K2LiRhH6 (Fm-3m)

This crystal was modelled from Na2LiRhH6 (Fm-3m) by replacing Na by K.

Method
We optimised the atoms and lattice with plane-wave PBEsol in GPAW, keeping the symmetry. For comparison we relaxed it with the hybrid HSE06 (VASP), the machine-learned potential PET-OMAD-S and r2SCAN (GPAW).

Computing times, on virtual CPUs of a shared Intel Xeon server
Method | k-points | One run
PBEsol (GPAW) | 6×6×6 | 27 s on 2 CPUs
r2SCAN (GPAW) | 6×6×6 | 72 s on 2 CPUs
mBEEF (VASP) | 6×6×6 | not given
HSE06 (VASP) | 3×3×3 | not given
RPA@r2SCAN (VASP) | n/a | not given
PET-OMAD-S | n/a | 1 s on 1 CPU
One run is the wall time to compute the 10-atom cell from scratch, at fixed geometry with those k-points, plus any analysis of its bands, orbitals and charges, which differs between methods. Semilocal runs correct the energies, forces and stresses of HSE06 (VASP) for a coarse k-mesh, and a single run's time leaves them out. The RPA's time for a cell covers about twenty starts of its program, on the primitive cell and several k-meshes, which count as one run.

The HSE06 k-mesh is coarse, which can put its gap about 0.05 eV off.

Structure
Cubic, Fm-3m (No. 225), with a = 7.744 Å
H 24e (0, 0, 0.283)
Li 4a (0, 0, 0)
K 8c (1/4, 1/4, 1/4)
Rh 4b (0, 0, 1/2)

Li has 6 H at 2.19 Å.

Properties
Property | Method and value
Band gap (eV) | PBEsol gives 2.38, HSE06 gives 4.00, r2SCAN gives 2.80
Formation energy (eV/atom) | PBEsol gives −0.370, HSE06 gives −0.407, PET-OMAD-S gives −0.370, r2SCAN gives −0.411
Volume per atom (Å³) | PBEsol gives 11.61, HSE06 gives 11.99, PET-OMAD-S gives 11.84, r2SCAN gives 11.82
Bulk modulus (GPa) | PBEsol gives 34, HSE06 gives 33, PET-OMAD-S gives 27, r2SCAN gives 34
Harmonic-mean electron mass (m_e) | PBEsol gives 0.624, HSE06 gives 0.601, r2SCAN gives 0.624
Shear modulus (GPa) | PBEsol gives 20, HSE06 gives 17, PET-OMAD-S gives 23, r2SCAN gives 20
Debye temperature from elasticity (K) | PBEsol gives 389, HSE06 gives 367, PET-OMAD-S gives 416, r2SCAN gives 394

In PBEsol the gap is direct; the valence edge is mainly Rh d; the conduction edge is mainly Rh d. Local-orbital LDA in the program SIESTA disagrees on the formation energy, giving −0.543 eV/atom.

Stability
At 0 K, PBEsol finds no imaginary vibration at the zone centre. The RPA's numerical error is about 5 meV per atom in a crystal with a clear gap and 15 in one without, or at times three times that, so it doesn't resolve smaller differences. In RPA@r2SCAN (VASP), at the PBEsol geometry and so with some strain energy, this crystal's formation energy from the elements is −0.346 eV/atom.